Trigonal Y4AlGaN6 from first principles

This crystal was built from In2AlN3 (R3; itself made from InN by substitution) by replacing In by Ga, then replacing Ga by Y, then replacing 50% of the Al by Ga in an ordered pattern.

How was it computed?
We optimised the atoms and lattice with plane-wave PBEsol in VASP, keeping the symmetry. We then ran the hybrid PBE0@PBE (GPAW) on the result. For comparison we relaxed it with the machine-learned potential PET-OMat-S+D3(BJ).

Computing times, on virtual CPUs of a shared server
Method | k-points | One run
PBEsol (VASP) | 5×5×5 | not given
r2SCAN (GPAW) | 5×5×5 | 17 min on 4 CPUs
PBE0@PBE (GPAW) | 3×3×3 | 3.4 min on 4 CPUs
PET-OMat-S+D3(BJ) | n/a | under 1 s on 1 CPU
One run is the wall time to compute the 12-atom cell from scratch, at fixed geometry with those k-points, plus any analysis of its bands, orbitals and charges, which differs between methods.

Where are the atoms?
data_Y4AlGaN6
_symmetry_space_group_name_H-M 'R3'
_symmetry_Int_Tables_number 146
_cell_length_a 6.376
_cell_length_b 6.376
_cell_length_c 15.369
_cell_angle_alpha 90
_cell_angle_beta 90
_cell_angle_gamma 120
loop_
_atom_site_label
_atom_site_fract_x
_atom_site_fract_y
_atom_site_fract_z
N1 0.0148 0.6355 0.0246
N2 0 0 0.5458
N3 0 0 0.1958
N4 0 0 0.8779
Ga1 0 0 0.6705
Al1 0 0 0.3267
Y1 0.0031 0.656 0.1774
Y2 0 0 0.0173

What does the calculation predict?
Property | PBEsol | PBE0@PBE | PET-OMat-S+D3(BJ)
Band gap (eV) | 1.97 | 3.79 | n/a
Formation energy (eV/atom) | −1.332 | n/a | −1.360
Volume per atom (Å³) | 15.03 | n/a | 15.19
Bulk modulus (GPa) | n/a | n/a | 124

In PBEsol the gap is direct; the valence edge is mainly N p.

What is known of its stability?
At 0 K, PET-OMat-S+D3(BJ) finds no imaginary vibration at the zone centre. Its PBEsol energy of mixing from Y2AlN3 and Y2GaN3 in the R3 structure is +4 meV/atom.